Relaxed structures: TaS2

Biaxial strain was applied to TaS2 in the (0001) plane. Positive strain is tensile. The atoms and the rest of the lattice relaxed, so that the only stress is the imposed one.

TaS2 (P-3m1), -1.2% biaxial strain in the (0001) plane, relaxed in r2SCAN+D3(BJ) (our DFT code):
{"group": "P-3m1", "cell": {"a": 3.322, "c": 5.956}, "sites": [["S", "2d", "1/3", "2/3", 0.2578], ["Ta", "1a", 0, 0, 0]]}

TaS2 (P-3m1), -1.2% biaxial strain in the (0001) plane, relaxed in rVV10 (our DFT code):
{"group": "P-3m1", "cell": {"a": 3.365, "c": 5.99}, "sites": [["S", "2d", "1/3", "2/3", 0.2603], ["Ta", "1a", 0, 0, 0]]}

TaS2 (P-3m1), -1.2% biaxial strain in the (0001) plane, relaxed in HSE06+D3(BJ) (our DFT code):
{"group": "P-3m1", "cell": {"a": 3.267, "c": 5.732}, "sites": [["S", "2d", "1/3", "2/3", 0.2701], ["Ta", "1a", 0, 0, 0]]}

TaS2 (P-3m1), -1.2% biaxial strain in the (0001) plane, relaxed in LDA (SIESTA):
{"group": "P-3m1", "cell": {"a": 3.254, "c": 5.695}, "sites": [["S", "2d", "1/3", "2/3", 0.2728], ["Ta", "1a", 0, 0, 0]]}

TaS2 (P-3m1), +1.2% biaxial strain in the (0001) plane, relaxed in r2SCAN+D3(BJ) (our DFT code):
{"group": "P-3m1", "cell": {"a": 3.403, "c": 5.894}, "sites": [["S", "2d", "1/3", "2/3", 0.2545], ["Ta", "1a", 0, 0, 0]]}

TaS2 (P-3m1), +1.2% biaxial strain in the (0001) plane, relaxed in rVV10 (our DFT code):
{"group": "P-3m1", "cell": {"a": 3.447, "c": 5.911}, "sites": [["S", "2d", "1/3", "2/3", 0.2576], ["Ta", "1a", 0, 0, 0]]}

TaS2 (P-3m1), +1.2% biaxial strain in the (0001) plane, relaxed in HSE06+D3(BJ) (our DFT code):
{"group": "P-3m1", "cell": {"a": 3.346, "c": 5.68}, "sites": [["S", "2d", "1/3", "2/3", 0.2666], ["Ta", "1a", 0, 0, 0]]}

TaS2 (P-3m1), +1.2% biaxial strain in the (0001) plane, relaxed in LDA (SIESTA):
{"group": "P-3m1", "cell": {"a": 3.333, "c": 5.637}, "sites": [["S", "2d", "1/3", "2/3", 0.2693], ["Ta", "1a", 0, 0, 0]]}

TaS2 (P-3m1), +2.4% biaxial strain in the (0001) plane, relaxed in r2SCAN+D3(BJ) (our DFT code):
{"group": "P-3m1", "cell": {"a": 3.443, "c": 5.861}, "sites": [["S", "2d", "1/3", "2/3", 0.2528], ["Ta", "1a", 0, 0, 0]]}

TaS2 (P-3m1), +2.4% biaxial strain in the (0001) plane, relaxed in rVV10 (our DFT code):
{"group": "P-3m1", "cell": {"a": 3.488, "c": 5.87}, "sites": [["S", "2d", "1/3", "2/3", 0.2562], ["Ta", "1a", 0, 0, 0]]}

TaS2 (P-3m1), +2.4% biaxial strain in the (0001) plane, relaxed in LDA (VASP):
{"group": "P-3m1", "cell": {"a": 3.375, "c": 5.672}, "sites": [["S", "2d", "1/3", "2/3", 0.2654], ["Ta", "1a", 0, 0, 0]]}

TaS2 (P-3m1), +2.4% biaxial strain in the (0001) plane, relaxed in HSE06+D3(BJ) (our DFT code):
{"group": "P-3m1", "cell": {"a": 3.386, "c": 5.651}, "sites": [["S", "2d", "1/3", "2/3", 0.2651], ["Ta", "1a", 0, 0, 0]]}

TaS2 (P-3m1), +2.4% biaxial strain in the (0001) plane, other dimensions held, relaxed in r2SCAN+D3(BJ) (our DFT code):
{"group": "P-3m1", "cell": {"a": 3.443, "c": 5.926}, "sites": [["S", "2d", "1/3", "2/3", 0.2503], ["Ta", "1a", 0, 0, 0]]}

TaS2 (P-3m1), +2.4% biaxial strain in the (0001) plane, other dimensions held, relaxed in rVV10 (our DFT code):
{"group": "P-3m1", "cell": {"a": 3.488, "c": 5.95}, "sites": [["S", "2d", "1/3", "2/3", 0.2531], ["Ta", "1a", 0, 0, 0]]}

TaS2 (P-3m1), +2.4% biaxial strain in the (0001) plane, other dimensions held, relaxed in HSE06+D3(BJ) (our DFT code):
{"group": "P-3m1", "cell": {"a": 3.386, "c": 5.708}, "sites": [["S", "2d", "1/3", "2/3", 0.2628], ["Ta", "1a", 0, 0, 0]]}

TaS2 (P-3m1), +2.4% biaxial strain in the (0001) plane, other dimensions held, relaxed in LDA (SIESTA):
{"group": "P-3m1", "cell": {"a": 3.372, "c": 5.665}, "sites": [["S", "2d", "1/3", "2/3", 0.265], ["Ta", "1a", 0, 0, 0]]}
